Relaxed structures: K4Au2PBi

In K4Au2PBi, a fraction x of the Bi atoms was replaced by Sb. Every composition used one cell of 16 atoms with 2 of these sites, and the atoms and the lattice relaxed.

K8Au4P2BiSb (Imm2), relaxed in PBEsol (VASP):
{"group": "Imm2", "cell": {"a": 10.156, "b": 12.808, "c": 7.572}, "sites": [["Au", "4d", 0, 0.1317, 0.687], ["Au", "4d", 0, 0.3637, 0.6915], ["Bi", "2b", 0, 0.5, 0.4132], ["K", "4c", 0.165, 0, 0.0062], ["K", "4c", 0.1675, 0.5, 0.0015], ["K", "8e", 0.1775, 0.2488, 0.3193], ["P", "4d", 0, 0.2468, 0.9339], ["Sb", "2a", 0, 0, 0.4166]]}

K8Au4P2BiSb (Imm2), relaxed in r2SCAN (VASP):
{"group": "Imm2", "cell": {"a": 10.215, "b": 13.117, "c": 7.576}, "sites": [["Au", "4d", 0, 0.1332, 0.6864], ["Au", "4d", 0, 0.3625, 0.6913], ["Bi", "2b", 0, 0.5, 0.4167], ["K", "4c", 0.1632, 0, 0.0031], ["K", "4c", 0.1657, 0.5, 0.9985], ["K", "8e", 0.1765, 0.2489, 0.3214], ["P", "4d", 0, 0.2468, 0.933], ["Sb", "2a", 0, 0, 0.4206]]}

K4Au2PSb (Amm2), relaxed in HSE06 (VASP):
{"group": "Amm2", "cell": {"a": 6.543, "b": 10.24, "c": 7.611}, "sites": [["Au", "4c", 0.2677, 0, 0.3134], ["K", "4d", 0, 0.1664, 0.9919], ["K", "4e", 0.5, 0.1763, 0.6833], ["P", "2b", 0.5, 0, 0.0718], ["Sb", "2a", 0, 0, 0.5772]]}

K4Au2PSb (Amm2), relaxed in PBEsol (VASP):
{"group": "Amm2", "cell": {"a": 6.341, "b": 10.108, "c": 7.572}, "sites": [["Au", "4c", 0.2655, 0, 0.313], ["K", "4d", 0, 0.1667, 0.9928], ["K", "4e", 0.5, 0.1768, 0.6815], ["P", "2b", 0.5, 0, 0.068], ["Sb", "2a", 0, 0, 0.5837]]}

K4Au2PSb (Amm2), relaxed in r2SCAN (VASP):
{"group": "Amm2", "cell": {"a": 6.501, "b": 10.169, "c": 7.573}, "sites": [["Au", "4c", 0.2687, 0, 0.6864], ["K", "4d", 0, 0.1648, 0.0041], ["K", "4e", 0.5, 0.1759, 0.3205], ["P", "2b", 0.5, 0, 0.9313], ["Sb", "2a", 0, 0, 0.4205]]}
